Relaxed structures: LaMnRuP2

One point defect at a time was put into LaMnRuP2: La vacancy; P interstitial. The perfect cell has 25 atoms. Its lattice was held, and the atoms relaxed.

A neutral La vacancy in LaMnRuP2 (I-4m2), 25-atom cell, relaxed in r2SCAN:
{"group": "I-4", "cell": {"a": 8.925, "c": 10.645}, "sites": [["La", "8g", 0.1088, 0.6951, 0.4998], ["Mn", "2c", 0, 0.5, 0.25], ["Mn", "8g", 0.0988, 0.199, 0.7489], ["P", "4e", 0, 0, 0.3524], ["P", "8g", 0.1004, 0.6989, 0.1497], ["P", "8g", 0.1019, 0.6998, 0.8503], ["Ru", "2d", 0, 0.5, 0.75], ["Ru", "8g", 0.0988, 0.1993, 0.2511]]}

A neutral La vacancy in LaMnRuP2 (I-4m2), 25-atom cell, relaxed in PBEsol:
{"group": "I-4", "cell": {"a": 8.93, "c": 10.129}, "sites": [["La", "8g", 0.1036, 0.6973, 0.4999], ["Mn", "2c", 0, 0.5, 0.25], ["Mn", "8g", 0.0989, 0.1995, 0.7499], ["P", "4e", 0, 0, 0.3562], ["P", "8g", 0.1012, 0.6994, 0.1436], ["P", "8g", 0.1015, 0.6999, 0.857], ["Ru", "2d", 0, 0.5, 0.75], ["Ru", "8g", 0.0989, 0.1994, 0.2494]]}

A neutral P interstitial in LaMnRuP2 (I-4m2), 25-atom cell, relaxed in r2SCAN:
26
Lattice="-1.9956 5.9868 -5.3225 -5.9868 -1.9956 -5.3225 -5.9868 -1.9956 5.3225" pbc="T T T"
Ru -7.932 1.918 -8.203
Mn -5.889 3.989 -8.196
P -7.936 3.982 -7.454
La -13.911 1.996 -5.322
La -9.905 1.996 -5.294
La -5.91 1.991 -5.35
P -7.893 4.018 -5.323
P -11.86 -0.092 -3.816
P -7.984 0.096 -3.805
P -3.845 0.059 -3.814
P -4.031 3.926 -3.815
P -7.932 3.98 -3.191
Mn -7.978 -1.999 -2.876
Ru -5.927 0.069 -2.871
Ru -9.926 0.001 -2.663
Mn -3.937 1.994 -2.66
Mn -7.927 1.945 -2.442
Ru -5.861 3.984 -2.446
P -9.832 -1.939 -1.516
P -10.02 1.935 -1.51
P -5.868 1.902 -1.504
P -1.999 2.088 -1.509
La -7.945 -0.004 -0.032
La -3.92 0.037 0.03
Ru -8.003 -1.994 2.877
Mn -5.933 0.042 2.869

A neutral P interstitial in LaMnRuP2 (I-4m2), 25-atom cell, relaxed in PBEsol:
26
Lattice="-1.9967 5.9902 -5.0643 -5.9902 -1.9967 -5.0643 -5.9902 -1.9967 5.0643" pbc="T T T"
Ru -7.945 1.876 -7.858
Mn -5.933 3.979 -7.744
P -8.046 3.909 -7.075
La -5.95 1.945 -5.07
La -9.806 2.102 -5.055
P -11.868 -0.04 -3.732
P -3.898 0.023 -3.68
P -4.041 3.914 -3.749
P -7.991 0.108 -3.609
P -7.995 3.882 -3.069
Mn -8.043 -2.023 -2.732
Ru -5.943 0.051 -2.658
Mn -3.964 1.995 -2.556
Ru -9.969 0.019 -2.499
Ru -5.88 3.972 -2.37
Mn -7.948 1.909 -2.266
P -9.902 -1.965 -1.406
P -1.987 2.073 -1.432
P -10.027 1.931 -1.295
P -5.869 1.937 -1.333
La -11.911 -3.953 -0.002
P -5.581 -1.771 -0.015
La -7.907 -0.104 -0.038
La -3.812 0.21 0.037
Mn -5.955 0.011 2.644
Ru -8.052 -2.03 2.726
